Relaxed structures from a DFT study of Fe on Si's site in Si3N4 (P31c)

They can include metastable forms and reference structures, such as a clean host or a free molecule. Learned potentials proposed many of the starting structures, and made any amorphous part.

A periodic cell (FeN96Si71, charge -2, atomic moments summing to 3.7 μB), relaxed in r2SCAN:
168
Lattice="0 13.4278 0 11.6288 6.7139 0 -3.8763 6.7139 -11.2395" pbc="T T T"
Si 2.52 23.579 -11.238
N -2.664 8.839 -11.014
N 1.248 11.315 -11.019
N 5.307 13.366 -11.047
N -2.448 13.503 -10.982
N 1.206 15.556 -11.025
N -2.62 17.995 -11.027
N 4.999 18.143 -10.992
N 1.422 20.115 -11.025
N 5.066 22.275 -11.023
N 2.715 9.347 -9.702
N -1.678 11.114 -9.717
N 2.851 13.117 -9.711
N -1.149 16.048 -9.711
N 2.161 17.823 -9.698
N -1.021 19.814 -9.709
N 6.725 19.842 -9.704
N 6.064 24.534 -9.713
Si 1.319 12.304 -9.597
Si -1.635 12.85 -9.606
Si 6.13 12.856 -9.61
N 0.004 13.424 -9.586
N 7.77 13.395 -9.606
Si 0.317 15.124 -9.597
Si 8.041 15.12 -9.586
Si -2.556 19 -9.61
Si 5.181 19.02 -9.605
Si 2.249 19.56 -9.597
Si 4.181 21.847 -9.59
N 6.586 15.906 -9.535
N 3.856 20.171 -9.544
N 0.007 8.943 -8.749
N 3.862 15.661 -8.714
N 7.75 22.372 -8.742
Si -1.351 9.977 -8.452
Si -0.229 7.256 -8.432
Si 1.57 9.601 -8.431
Si 3.658 13.974 -8.43
Si -2.306 16.307 -8.444
Si 5.453 16.309 -8.408
Si 2.521 16.698 -8.425
Si 7.53 20.679 -8.44
Si 6.401 23.411 -8.437
N -2.592 8.796 -8.218
N 1.208 11.288 -8.211
N -2.455 13.439 -8.209
N 5.286 13.413 -8.207
N 1.237 15.537 -8.206
N -2.666 17.992 -8.22
N 5.079 18.008 -8.195
N 1.413 20.153 -8.208
N 5.118 22.263 -8.207
N -1.029 7.006 -6.894
N 2.18 9.018 -6.899
N -1.165 10.794 -6.91
N 6.591 10.8 -6.902
N 2.839 13.716 -6.899
N -1.69 15.732 -6.916
N 2.705 17.521 -6.889
N 6.722 20.443 -6.901
Si 2.24 7.281 -6.787
Si 0.303 11.717 -6.792
Si 8.061 11.726 -6.803
N -0.006 13.419 -6.781
N 7.741 13.424 -6.799
Si -1.637 13.998 -6.792
Si 6.106 14.002 -6.79
Si 1.313 14.542 -6.785
Si 9.067 14.537 -6.798
N 5.993 15.726 -6.828
Si 4.186 18.432 -6.787
N 3.871 20.137 -6.766
Si 5.19 21.256 -6.792
N 0.002 17.899 -5.951
N 3.869 11.176 -5.937
N 7.737 17.881 -5.926
Si -1.354 16.869 -5.651
Si -0.226 6.152 -5.617
Si 2.519 10.145 -5.625
Si 5.445 10.529 -5.625
Si 3.647 12.863 -5.622
Si 6.376 16.852 -5.598
Si 1.565 17.238 -5.616
Si 9.316 17.225 -5.638
Si 7.517 19.573 -5.628
N 1.417 6.685 -5.397
N 5.079 8.841 -5.406
N 1.239 11.304 -5.407
N 9 11.318 -5.428
N 5.291 13.378 -5.403
N 1.203 15.55 -5.399
N 8.949 15.543 -5.409
N 5.103 18.018 -5.389
N 9.165 20.095 -5.416
N -1.031 6.39 -4.082
N 2.715 9.32 -4.099
N 6.054 11.098 -4.092
N 2.836 13.109 -4.091
N -1.178 16.043 -4.147
N 6.592 16.043 -4.065
N 2.173 17.816 -4.081
N 9.966 17.784 -4.121
N 6.7 19.824 -4.106
Si 2.236 6.123 -3.969
N 3.864 6.703 -3.969
Si 4.187 8.402 -3.981
Si 1.301 12.297 -3.98
Si 9.059 12.283 -3.98
Si 6.115 12.832 -3.977
N -0.024 13.412 -3.978
N 7.744 13.415 -3.995
Si 0.28 15.124 -3.973
Si 8.058 15.114 -3.98
Si 5.18 19.011 -3.977
Si 9.98 19.514 -3.997
N 7.727 8.911 -3.186
N 0.004 8.93 -3.137
N 3.872 15.655 -3.14
Si -0.228 7.246 -2.797
Si 7.529 7.227 -2.824
Si 1.573 9.584 -2.822
Si 9.308 9.561 -2.844
Si 6.407 9.962 -2.821
Si 3.639 13.972 -2.812
Si 5.438 16.311 -2.803
Si 2.517 16.683 -2.804
Si 10.281 16.676 -2.823
N 1.425 6.736 -2.585
N 5.11 8.815 -2.596
N 1.208 11.268 -2.606
N 8.921 11.259 -2.621
N 5.283 13.441 -2.599
N 1.246 15.515 -2.604
N 8.994 15.534 -2.602
N 5.088 18.001 -2.59
N 9.111 19.989 -2.613
N 9.959 8.84 -1.498
N 2.753 4.047 -1.274
N 6.718 7.007 -1.284
N 2.205 9.025 -1.295
N 6.582 10.791 -1.298
N 2.838 13.726 -1.279
N 10.597 13.765 -1.27
N 6.036 15.739 -1.268
N 10.476 17.487 -1.284
Si 4.186 4.997 -1.166
N 3.875 6.702 -1.161
Si 9.988 7.213 -1.242
Si 2.245 7.292 -1.154
Si 5.191 7.825 -1.171
Si 0.323 11.69 -1.171
Si 8.07 11.717 -1.157
N 0.007 13.369 -1.174
N 7.731 13.442 -1.216
Si 6.115 14.002 -1.177
Si 1.285 14.54 -1.158
Si 9.055 14.542 -1.169
N 0.125 4.595 -0.445
N 3.883 11.183 -0.322
N 7.746 17.892 -0.319
Fe 10.286 10.084 -0.059
Si 1.543 3.829 -0.019
Si 7.537 6.155 -0.008
Si 2.542 10.141 -0.011
Si 5.459 10.532 -0.008
Si 3.656 12.871 -0.007
Si 11.422 12.878 -0.005
Si 9.322 17.245 -0.005

A periodic cell (FeN96Si71, atomic moments summing to 3.7 μB), relaxed in r2SCAN:
168
Lattice="0 13.4278 0 11.6288 6.7139 0 -3.8763 6.7139 -11.2395" pbc="T T T"
Si 7.523 19.652 -11.234
N -2.714 8.865 -11.033
N 1.245 11.314 -11.021
N -2.45 13.437 -11.016
N 5.303 13.393 -11.039
N 1.211 15.563 -11.024
N -2.621 18.015 -11.026
N 5.119 18.116 -11.024
N 1.427 20.119 -11.023
N 5.076 22.28 -11.023
N 2.716 9.34 -9.705
N -1.695 11.116 -9.708
N 2.85 13.122 -9.71
N -1.155 16.046 -9.715
N 2.197 17.827 -9.71
N -1.025 19.833 -9.712
N 6.731 19.851 -9.697
N 6.063 24.539 -9.712
Si 1.318 12.306 -9.597
Si 6.124 12.849 -9.605
Si -1.629 12.854 -9.596
N 0.001 13.428 -9.594
N 7.761 13.41 -9.604
Si 0.317 15.129 -9.599
Si 8.057 15.113 -9.578
N 6.595 15.982 -9.596
Si -2.554 19.011 -9.605
Si 5.198 19.038 -9.576
Si 2.248 19.563 -9.596
N 3.873 20.154 -9.576
Si 4.186 21.851 -9.594
N 0.004 8.951 -8.749
N 3.874 15.664 -8.727
N 7.754 22.383 -8.746
Si -0.221 7.263 -8.433
Si 1.573 9.605 -8.43
Si -1.346 9.984 -8.433
Si 3.658 13.975 -8.429
Si -2.301 16.318 -8.441
Si 5.444 16.312 -8.392
Si 2.527 16.701 -8.428
Si 7.537 20.701 -8.422
Si 6.402 23.417 -8.432
N -2.608 8.813 -8.215
N 1.205 11.292 -8.213
N -2.453 13.45 -8.213
N 5.299 13.442 -8.213
N 1.245 15.542 -8.213
N -2.662 18.004 -8.218
N 5.086 18.009 -8.203
N 1.421 20.162 -8.212
N 5.124 22.258 -8.212
N -1.024 7.016 -6.899
N 2.186 9.027 -6.899
N -1.163 10.807 -6.904
N 6.594 10.808 -6.9
N 2.847 13.725 -6.899
N -1.685 15.74 -6.914
N 2.715 17.525 -6.897
N 6.725 20.449 -6.898
Si 2.246 7.293 -6.788
Si 0.31 11.725 -6.789
Si 8.065 11.728 -6.799
N -0.001 13.427 -6.785
N 7.75 13.429 -6.792
Si -1.629 14.007 -6.79
Si 6.116 14.002 -6.782
Si 1.319 14.547 -6.791
Si 9.073 14.543 -6.789
N 6.025 15.733 -6.85
Si 4.188 18.442 -6.782
N 3.876 20.143 -6.778
Si 5.193 21.266 -6.787
N 3.876 11.185 -5.933
N 0.006 17.905 -5.946
N 7.743 17.893 -5.93
Si -0.218 6.161 -5.623
Si 2.524 10.154 -5.623
Si 5.449 10.536 -5.622
Si 3.651 12.871 -5.62
Si -1.348 16.874 -5.648
Si 6.388 16.863 -5.602
Si 1.573 17.25 -5.622
Si 9.319 17.241 -5.629
Si 7.525 19.583 -5.625
N 1.423 6.693 -5.402
N 5.085 8.849 -5.402
N 1.244 11.312 -5.406
N 9.001 11.317 -5.419
N 5.296 13.391 -5.399
N 1.213 15.561 -5.407
N 8.954 15.556 -5.407
N 5.112 18.025 -5.394
N 9.17 20.11 -5.413
N -1.026 6.404 -4.09
N 2.717 9.33 -4.094
N 6.066 11.105 -4.086
N 2.843 13.121 -4.087
N -1.163 16.041 -4.134
N 6.591 16.048 -4.073
N 2.18 17.827 -4.086
N 9.953 17.809 -4.107
N 6.711 19.829 -4.099
Si 2.243 6.134 -3.978
N 3.871 6.714 -3.97
Si 4.189 8.414 -3.979
Si 1.311 12.304 -3.981
Si 9.07 12.301 -3.99
Si 6.121 12.84 -3.976
N -0.012 13.422 -3.978
N 7.751 13.423 -3.981
Si 0.304 15.126 -3.99
Si 8.061 15.126 -3.981
Si 5.184 19.018 -3.977
Si 9.991 19.538 -3.995
N 0.002 8.948 -3.133
N 7.746 8.926 -3.144
N 3.872 15.665 -3.123
Si 9.319 9.586 -2.865
Si 7.524 7.236 -2.818
Si -0.223 7.265 -2.816
Si 1.573 9.6 -2.82
Si 6.407 9.974 -2.814
Si 3.649 13.978 -2.811
Si 5.444 16.317 -2.805
Si 2.518 16.695 -2.815
Si 10.28 16.696 -2.82
N 1.42 6.735 -2.592
N 5.119 8.826 -2.592
N 1.211 11.285 -2.599
N 8.96 11.279 -2.612
N 5.291 13.446 -2.595
N 1.236 15.536 -2.6
N 8.994 15.547 -2.601
N 5.08 18.005 -2.591
N 9.14 20.07 -2.608
N 9.958 8.925 -1.414
N 2.723 4.082 -1.277
N 6.721 7.013 -1.28
N 2.194 9.029 -1.288
N 6.61 10.798 -1.28
N 2.844 13.741 -1.273
N 10.594 13.762 -1.28
N 6.053 15.742 -1.272
N 10.473 17.51 -1.282
Si 4.192 5.011 -1.167
N 3.875 6.711 -1.163
Si 9.996 7.227 -1.214
Si 2.251 7.299 -1.176
Si 5.194 7.834 -1.169
Si 0.322 11.706 -1.171
Si 8.073 11.737 -1.191
N 0.007 13.4 -1.174
N 7.745 13.439 -1.189
Si 6.116 14.008 -1.173
Si 1.301 14.546 -1.174
Si 9.057 14.563 -1.175
N 0.059 4.573 -0.385
N 3.886 11.19 -0.319
N 7.749 17.9 -0.316
Si 1.581 3.825 0
Si 7.532 6.16 -0.003
Fe 10.312 10.127 -0.044
Si 2.537 10.152 -0.009
Si 5.458 10.536 -0.004
Si 3.659 12.877 -0.003
Si 6.399 16.868 0.001
Si 9.323 17.252 -0.005

A periodic cell (FeN96Si71, charge +2, atomic moments summing to 1.7 μB), relaxed in r2SCAN:
168
Lattice="0 13.4278 0 11.6288 6.7139 0 -3.8763 6.7139 -11.2395" pbc="T T T"
Si -2.258 10.546 -11.237
Si 7.524 19.693 -11.224
N -2.778 8.891 -11.061
N 1.244 11.309 -11.024
N -2.449 13.429 -11.02
N 5.294 13.404 -11.021
N 1.206 15.564 -11.024
N -2.627 18.027 -11.025
N 5.195 18.008 -11.03
N 1.426 20.116 -11.021
N 5.081 22.274 -11.026
N 2.715 9.327 -9.71
N -1.697 11.116 -9.706
N 2.848 13.121 -9.708
N -1.161 16.048 -9.715
N 6.582 16.045 -9.651
N 2.199 17.824 -9.714
N -1.035 19.849 -9.715
N 6.731 19.847 -9.696
N 6.06 24.54 -9.711
Si 1.321 12.301 -9.599
Si 6.113 12.84 -9.594
Si -1.63 12.857 -9.591
N 0.001 13.426 -9.599
N 7.747 13.425 -9.599
Si 0.31 15.134 -9.601
Si 8.079 15.11 -9.582
Si -2.555 19.014 -9.601
Si 5.22 19.014 -9.57
Si 2.245 19.555 -9.599
N 3.89 20.126 -9.598
Si 4.19 21.846 -9.599
N -0.002 8.953 -8.753
N 3.856 15.663 -8.742
N 7.751 22.385 -8.747
Si -0.219 7.266 -8.437
Si 1.571 9.604 -8.434
Si -1.341 9.991 -8.422
Si 3.646 13.973 -8.427
Si -2.304 16.322 -8.439
Si 5.396 16.318 -8.387
Si 2.507 16.701 -8.43
Si 7.536 20.708 -8.412
Si 6.398 23.417 -8.431
N -2.623 8.827 -8.218
N 1.2 11.291 -8.216
N -2.455 13.452 -8.212
N 5.298 13.463 -8.217
N 1.234 15.542 -8.212
N -2.67 18.009 -8.215
N 5.082 18.006 -8.199
N 1.425 20.164 -8.218
N 5.122 22.252 -8.216
N -1.025 7.023 -6.905
N 2.183 9.031 -6.902
N -1.163 10.811 -6.897
N 6.589 10.811 -6.902
N 2.846 13.731 -6.896
N -1.69 15.746 -6.908
N 6.05 15.741 -6.885
N 2.711 17.524 -6.901
N 6.722 20.449 -6.894
Si 2.237 7.302 -6.789
Si 0.313 11.725 -6.787
Si 8.061 11.725 -6.792
N -0.003 13.429 -6.787
N 7.752 13.432 -6.785
Si -1.632 14.015 -6.788
Si 6.117 14.005 -6.783
Si 9.076 14.548 -6.783
Si 1.318 14.551 -6.789
Si 4.177 18.441 -6.774
N 3.873 20.146 -6.787
Si 5.196 21.271 -6.786
N 3.874 11.19 -5.935
N 0 17.909 -5.941
N 7.748 17.904 -5.937
Si -0.22 6.166 -5.628
Si 2.524 10.156 -5.625
Si 5.446 10.541 -5.623
Si 3.651 12.875 -5.617
Si -1.349 16.874 -5.638
Si 6.401 16.872 -5.613
Si 1.567 17.252 -5.624
Si 9.319 17.252 -5.623
Si 7.531 19.59 -5.622
N 1.423 6.693 -5.404
N 5.083 8.852 -5.403
N 1.245 11.316 -5.405
N 8.999 11.317 -5.411
N 5.296 13.403 -5.402
N 1.207 15.564 -5.407
N 8.955 15.564 -5.407
N 5.118 18.028 -5.401
N 9.174 20.122 -5.406
N -1.163 2.617 -4.108
N -1.028 6.413 -4.095
N 2.713 9.334 -4.093
N 6.063 11.111 -4.087
N 2.847 13.124 -4.084
N 6.589 16.048 -4.086
N 2.185 17.828 -4.093
N 9.938 17.825 -4.092
N 6.723 19.833 -4.091
Si 2.241 6.132 -3.981
N 3.874 6.715 -3.976
Si 4.185 8.423 -3.981
Si 1.318 12.306 -3.981
Si 9.074 12.312 -3.993
Si 6.115 12.843 -3.977
N -0.004 13.428 -3.977
N 7.749 13.429 -3.969
Si 0.309 15.131 -3.99
Si 8.061 15.136 -3.982
Si 5.195 19.018 -3.978
Si 9.997 19.555 -3.991
N 7.742 8.944 -3.142
N 0 8.955 -3.128
N 3.875 15.663 -3.123
Si 9.304 9.605 -2.864
Si -0.219 7.271 -2.826
Si 7.522 7.257 -2.814
Si 1.572 9.608 -2.818
Si 6.394 9.983 -2.815
Si 3.655 13.978 -2.81
Si 5.447 16.313 -2.809
Si 2.525 16.697 -2.826
Si 10.277 16.702 -2.814
N 1.419 6.731 -2.592
N 5.116 8.828 -2.592
N 1.21 11.293 -2.597
N 8.97 11.287 -2.614
N 5.298 13.443 -2.588
N 1.234 15.549 -2.6
N 8.993 15.544 -2.598
N 5.086 18.003 -2.595
N 9.167 20.147 -2.6
N 2.721 4.088 -1.284
N 6.723 7.019 -1.281
N 2.19 9.032 -1.285
N 9.915 8.986 -1.331
N 6.614 10.79 -1.272
N 10.597 13.748 -1.287
N 2.844 13.754 -1.269
N 6.071 15.733 -1.279
N 10.467 17.521 -1.28
Si 4.201 5.01 -1.173
N 3.876 6.711 -1.169
Si 9.993 7.237 -1.176
Si 2.25 7.305 -1.18
Si 5.196 7.839 -1.168
Si 0.318 11.709 -1.172
Si 8.085 11.7 -1.195
N 0.001 13.415 -1.167
N 7.763 13.406 -1.159
Si 6.119 14.001 -1.167
Si 1.304 14.546 -1.192
Si 9.063 14.56 -1.176
N 0.044 4.562 -0.323
N 3.881 11.195 -0.318
N 7.751 17.902 -0.317
Si 7.523 6.159 -0.003
Fe 10.414 10.099 -0.017
Si 2.531 10.156 -0.007
Si 5.451 10.536 -0.004
Si 3.654 12.88 -0.002
Si 6.404 16.864 -0.003
Si 9.322 17.25 -0.005

A periodic cell (FeN96Si71, charge -3, atomic moments summing to 3 μB), relaxed in r2SCAN:
168
Lattice="0 13.4278 0 11.6288 6.7139 0 -3.8763 6.7139 -11.2395" pbc="T T T"
Si -2.369 10.547 -11.234
Si 7.518 19.566 -11.234
Si 5.458 24.029 -11.207
N 5.298 13.335 -11.098
N -2.624 8.83 -11.003
N 1.238 11.318 -11.019
N -2.46 13.481 -10.997
N 1.217 15.565 -11.024
N -2.588 17.972 -11.04
N 5.03 18.179 -10.997
N 1.438 20.124 -11.028
N 5.082 22.318 -11.016
Fe 6.352 16.732 -10.863
N 2.711 9.356 -9.703
N -1.665 11.129 -9.713
N 2.845 13.127 -9.714
N -1.14 16.046 -9.709
N 2.172 17.838 -9.69
N -0.968 19.782 -9.702
N 6.717 19.878 -9.694
N 6.077 24.628 -9.702
Si 1.319 12.314 -9.601
Si -1.638 12.862 -9.61
Si 6.169 13.1 -9.607
N 7.894 13.314 -9.615
N 0.003 13.434 -9.587
Si 8.095 15.029 -9.6
Si 0.331 15.131 -9.593
Si -2.485 18.933 -9.602
Si 5.185 19.032 -9.59
Si 2.265 19.577 -9.594
Si 4.194 21.874 -9.591
N 6.433 15.209 -9.52
N 3.866 20.198 -9.544
N 0.003 8.95 -8.743
N 3.865 15.662 -8.729
N 7.749 22.406 -8.737
Si 5.503 16.322 -8.577
Si -1.354 9.995 -8.451
Si 6.397 23.478 -8.459
Si -0.214 7.258 -8.431
Si 1.568 9.611 -8.432
Si 3.659 13.974 -8.418
Si -2.295 16.298 -8.428
Si 2.544 16.705 -8.419
Si 7.526 20.716 -8.44
N -2.619 8.84 -8.221
N 1.206 11.298 -8.211
N -2.454 13.469 -8.216
N 1.241 15.554 -8.201
N -2.612 17.978 -8.187
N 5.053 18.035 -8.187
N 1.428 20.171 -8.203
N 5.124 22.299 -8.205
N 5.235 13.334 -8.139
N -1.034 7.026 -6.9
N 2.182 9.04 -6.895
N -1.162 10.809 -6.905
N 6.607 10.816 -6.894
N 2.825 13.732 -6.889
N -1.682 15.735 -6.893
N 6.025 15.775 -6.9
N 2.702 17.534 -6.88
N 6.727 20.471 -6.896
Si 2.249 7.303 -6.782
Si 0.308 11.729 -6.79
Si 8.07 11.745 -6.806
N -0.005 13.429 -6.781
N 7.736 13.444 -6.808
Si -1.635 14.004 -6.789
Si 6.094 14.043 -6.81
Si 1.308 14.559 -6.781
Si 9.054 14.562 -6.805
Si 4.183 18.448 -6.782
N 3.875 20.164 -6.753
Si 5.195 21.286 -6.795
N 3.879 11.199 -5.926
N -0.005 17.914 -5.937
N 7.739 17.907 -5.925
Si -0.231 6.171 -5.618
Si 2.529 10.167 -5.623
Si 5.459 10.552 -5.625
Si 3.659 12.89 -5.623
Si -1.36 16.879 -5.624
Si 6.372 16.868 -5.636
Si 9.315 17.249 -5.633
Si 1.56 17.253 -5.613
Si 7.518 19.596 -5.625
N 1.416 6.702 -5.398
N 5.084 8.865 -5.402
N 1.243 11.32 -5.404
N 9 11.338 -5.417
N 5.293 13.433 -5.393
N 1.194 15.566 -5.393
N 8.955 15.565 -5.41
N 5.106 18.039 -5.386
N 9.169 20.106 -5.415
N -1.171 2.637 -4.107
N -1.033 6.416 -4.085
N 2.718 9.337 -4.097
N 6.062 11.124 -4.089
N 2.843 13.124 -4.088
N 6.588 16.062 -4.085
N 2.173 17.831 -4.078
N 9.963 17.807 -4.113
N 6.706 19.85 -4.098
Si 2.236 6.139 -3.97
N 3.865 6.723 -3.963
Si 4.194 8.423 -3.978
Si 1.309 12.312 -3.975
Si 9.061 12.304 -3.973
Si 6.118 12.861 -3.982
N -0.015 13.427 -3.98
N 7.748 13.438 -3.992
Si 0.284 15.139 -3.964
Si 8.06 15.139 -3.982
Si 5.185 19.03 -3.974
Si 9.986 19.54 -3.991
N 7.753 8.946 -3.155
N 0.004 8.95 -3.129
N 3.87 15.673 -3.131
Si -0.232 7.264 -2.793
Si 7.539 7.262 -2.819
Si 1.575 9.6 -2.819
Si 9.344 9.594 -2.765
Si 6.425 9.99 -2.813
Si 3.646 13.986 -2.808
Si 5.44 16.328 -2.812
Si 2.514 16.701 -2.794
Si 10.281 16.702 -2.81
N 1.418 6.742 -2.588
N 5.123 8.837 -2.595
N 1.212 11.285 -2.599
N 8.936 11.293 -2.609
N 5.291 13.458 -2.596
N 1.254 15.523 -2.598
N 8.995 15.557 -2.601
N 5.078 18.015 -2.589
N 9.134 20.059 -2.619
N 9.966 8.925 -1.377
N 2.722 4.077 -1.266
N 6.716 7.014 -1.29
N 2.218 9.021 -1.304
N 6.6 10.818 -1.29
N 2.849 13.726 -1.277
N 10.601 13.775 -1.265
N 6.037 15.754 -1.275
N 10.479 17.513 -1.277
Si 4.173 5.006 -1.161
N 3.874 6.714 -1.161
Si 2.24 7.29 -1.157
Si 9.991 7.28 -1.227
Si 5.196 7.836 -1.173
Si 0.325 11.71 -1.156
Si 8.092 11.749 -1.152
N 0.009 13.393 -1.174
N 7.743 13.471 -1.207
Si 6.126 14.02 -1.177
Si 1.297 14.546 -1.155
Si 9.066 14.577 -1.156
N 0.045 4.539 -0.349
N 3.906 11.181 -0.332
N 7.734 17.898 -0.325
Si 7.536 6.157 -0.012
Si 2.568 10.129 -0.021
Si 5.482 10.541 -0.001
Si 3.679 12.868 -0.013
Si 6.395 16.875 0

A periodic cell (FeN96Si71, charge -1, atomic moments summing to 4.5 μB), relaxed in r2SCAN:
168
Lattice="0 13.4278 0 11.6288 6.7139 0 -3.8763 6.7139 -11.2395" pbc="T T T"
N -2.687 8.851 -11.022
N 1.249 11.318 -11.023
N 5.304 13.383 -11.039
N -2.445 13.479 -10.995
N 1.209 15.561 -11.028
N -2.624 18.01 -11.029
N 5.024 18.108 -11.007
N 1.42 20.119 -11.025
N 5.073 22.277 -11.026
N 2.717 9.344 -9.707
N -1.676 11.114 -9.714
N 2.853 13.121 -9.712
N -1.152 16.049 -9.713
N 2.175 17.827 -9.708
N -1.024 19.829 -9.71
N 6.723 19.839 -9.709
N 6.063 24.537 -9.712
Si 1.32 12.308 -9.6
Si -1.629 12.852 -9.603
Si 6.128 12.851 -9.607
N 0.004 13.428 -9.59
N 7.765 13.406 -9.602
Si 0.318 15.128 -9.601
Si 8.06 15.117 -9.58
N 6.606 15.963 -9.558
Si -2.555 19.006 -9.608
Si 5.181 19.026 -9.601
Si 2.245 19.564 -9.598
N 3.863 20.162 -9.568
Si 4.185 21.849 -9.595
N 0.008 8.949 -8.75
N 3.87 15.665 -8.724
N 7.751 22.375 -8.746
Si -0.227 7.263 -8.43
Si 1.573 9.605 -8.433
Si -1.345 9.983 -8.441
Si 3.659 13.977 -8.432
Si -2.306 16.311 -8.443
Si 5.447 16.313 -8.394
Si 2.523 16.702 -8.43
Si 7.531 20.684 -8.438
Si 6.402 23.412 -8.436
N -2.599 8.807 -8.213
N 1.208 11.292 -8.215
N -2.455 13.441 -8.214
N 5.296 13.434 -8.212
N 1.243 15.54 -8.212
N -2.667 17.998 -8.219
N 5.081 18.01 -8.202
N 1.415 20.159 -8.212
N 5.12 22.26 -8.211
N -1.027 7.012 -6.893
N 2.183 9.023 -6.901
N -1.16 10.803 -6.906
N 6.591 10.805 -6.903
N 2.844 13.725 -6.901
N -1.689 15.736 -6.915
N 2.711 17.524 -6.896
N 6.721 20.443 -6.905
Si 2.241 7.288 -6.789
Si 0.31 11.724 -6.792
Si 8.064 11.725 -6.799
N -0.003 13.425 -6.785
N 7.748 13.426 -6.794
Si -1.635 14.001 -6.794
Si 6.114 14.003 -6.786
Si 1.316 14.547 -6.79
Si 9.071 14.542 -6.79
N 6.018 15.732 -6.842
Si 4.186 18.439 -6.788
N 3.871 20.142 -6.775
Si 5.191 21.26 -6.792
N 3.871 11.184 -5.938
N 0.003 17.903 -5.946
N 7.743 17.89 -5.933
Si -0.221 6.158 -5.619
Si 2.522 10.149 -5.626
Si 5.445 10.534 -5.626
Si 3.65 12.871 -5.623
Si -1.35 16.87 -5.649
Si 6.387 16.862 -5.6
Si 1.569 17.245 -5.622
Si 9.32 17.235 -5.635
Si 7.521 19.579 -5.63
N 1.421 6.69 -5.399
N 5.081 8.846 -5.408
N 1.244 11.31 -5.408
N 9.002 11.317 -5.419
N 5.295 13.388 -5.404
N 1.209 15.556 -5.403
N 8.953 15.552 -5.406
N 5.107 18.021 -5.397
N 9.167 20.103 -5.417
N -1.028 6.397 -4.086
N 2.715 9.325 -4.099
N 6.057 11.107 -4.094
N 2.839 13.116 -4.093
N -1.171 16.044 -4.136
N 6.594 16.045 -4.071
N 2.179 17.82 -4.087
N 9.958 17.8 -4.115
N 6.706 19.828 -4.105
Si 2.239 6.127 -3.973
N 3.867 6.707 -3.973
Si 4.187 8.407 -3.984
Si 1.307 12.301 -3.98
Si 9.064 12.294 -3.982
Si 6.116 12.84 -3.977
N -0.015 13.42 -3.98
N 7.747 13.42 -3.987
Si 0.295 15.126 -3.982
Si 8.062 15.121 -3.979
Si 5.183 19.015 -3.982
Si 9.988 19.531 -3.998
N 7.731 8.924 -3.175
N 0.003 8.94 -3.134
N 3.875 15.66 -3.137
Si 9.307 9.573 -2.855
Si 7.526 7.238 -2.827
Si -0.223 7.255 -2.806
Si 1.573 9.593 -2.821
Si 6.399 9.97 -2.825
Si 3.644 13.976 -2.814
Si 5.441 16.318 -2.807
Si 2.523 16.691 -2.811
Si 10.281 16.688 -2.824
N 1.424 6.734 -2.587
N 5.112 8.818 -2.597
N 1.208 11.278 -2.602
N 8.936 11.268 -2.613
N 5.288 13.448 -2.596
N 1.243 15.53 -2.603
N 8.998 15.539 -2.6
N 5.087 18.006 -2.595
N 9.13 20.046 -2.615
N 9.935 8.893 -1.444
N 2.745 4.063 -1.278
N 6.722 7.013 -1.288
N 2.2 9.03 -1.293
N 6.583 10.798 -1.298
N 2.839 13.737 -1.279
N 10.599 13.757 -1.275
N 6.044 15.744 -1.273
N 10.471 17.501 -1.286
Si 4.191 5.005 -1.17
N 3.877 6.707 -1.165
Si 9.985 7.229 -1.225
Si 2.25 7.297 -1.163
Si 5.193 7.83 -1.172
Si 0.318 11.703 -1.173
Si 8.054 11.729 -1.176
N 0 13.392 -1.176
N 7.736 13.441 -1.198
Si 6.114 14.01 -1.173
Si 1.292 14.546 -1.167
Si 9.06 14.549 -1.172
N 0.103 4.573 -0.396
N 3.88 11.19 -0.321
N 7.749 17.898 -0.319
Si 1.568 3.83 -0.013
Si 7.534 6.16 -0.009
Si 2.536 10.149 -0.01
Fe 10.278 10.098 -0.028
Si 5.453 10.535 -0.009
Si 3.653 12.877 -0.008
Si 11.424 12.896 -0.004
Si 6.398 16.869 -0.002
Si 9.323 17.249 -0.005
